Relaxed structures: Sr2TiSnO6

In Sr2TiSnO6, a fraction x of the Sr atoms was replaced by Ca. Every composition used one cell of 10 atoms with 2 of these sites, and the atoms and the lattice relaxed.

Sr2TiSnO6 (P4/mmm), unstable to distortion according to a learned potential, relaxed in vdW-DF-C09 (SIESTA):
{"group": "P4/mmm", "cell": {"a": 5.641, "c": 4.012}, "sites": [["O", "1b", 0, 0, 0.5], ["O", "1d", 0.5, 0.5, 0.5], ["O", "4j", 0.2576, 0.2576, 0], ["Sn", "1a", 0, 0, 0], ["Sr", "2e", 0, 0.5, 0.5], ["Ti", "1c", 0.5, 0.5, 0]]}

SrCaTiSnO6 (Pmmm), unstable to distortion according to a learned potential, relaxed in r2SCAN (VASP):
{"group": "Pmmm", "cell": {"a": 3.977, "b": 5.598, "c": 5.611}, "sites": [["Ca", "1d", 0.5, 0, 0.5], ["O", "1b", 0.5, 0, 0], ["O", "1h", 0.5, 0.5, 0.5], ["O", "4u", 0, 0.2535, 0.2581], ["Sn", "1a", 0, 0, 0], ["Sr", "1f", 0.5, 0.5, 0], ["Ti", "1g", 0, 0.5, 0.5]]}

SrCaTiSnO6 (Pmmm), unstable to distortion according to a learned potential, relaxed in vdW-DF-C09 (SIESTA):
{"group": "Pmmm", "cell": {"a": 3.989, "b": 5.605, "c": 5.619}, "sites": [["Ca", "1d", 0.5, 0, 0.5], ["O", "1b", 0.5, 0, 0], ["O", "1h", 0.5, 0.5, 0.5], ["O", "4u", 0, 0.255, 0.2597], ["Sn", "1a", 0, 0, 0], ["Sr", "1f", 0.5, 0.5, 0], ["Ti", "1g", 0, 0.5, 0.5]]}

Ca2TiSnO6 (P4/mmm), unstable to distortion according to a learned potential, relaxed in vdW-DF-C09 (SIESTA):
{"group": "P4/mmm", "cell": {"a": 5.58, "c": 3.968}, "sites": [["Ca", "2e", 0, 0.5, 0.5], ["O", "1b", 0, 0, 0.5], ["O", "1d", 0.5, 0.5, 0.5], ["O", "4j", 0.2573, 0.2573, 0], ["Sn", "1a", 0, 0, 0], ["Ti", "1c", 0.5, 0.5, 0]]}
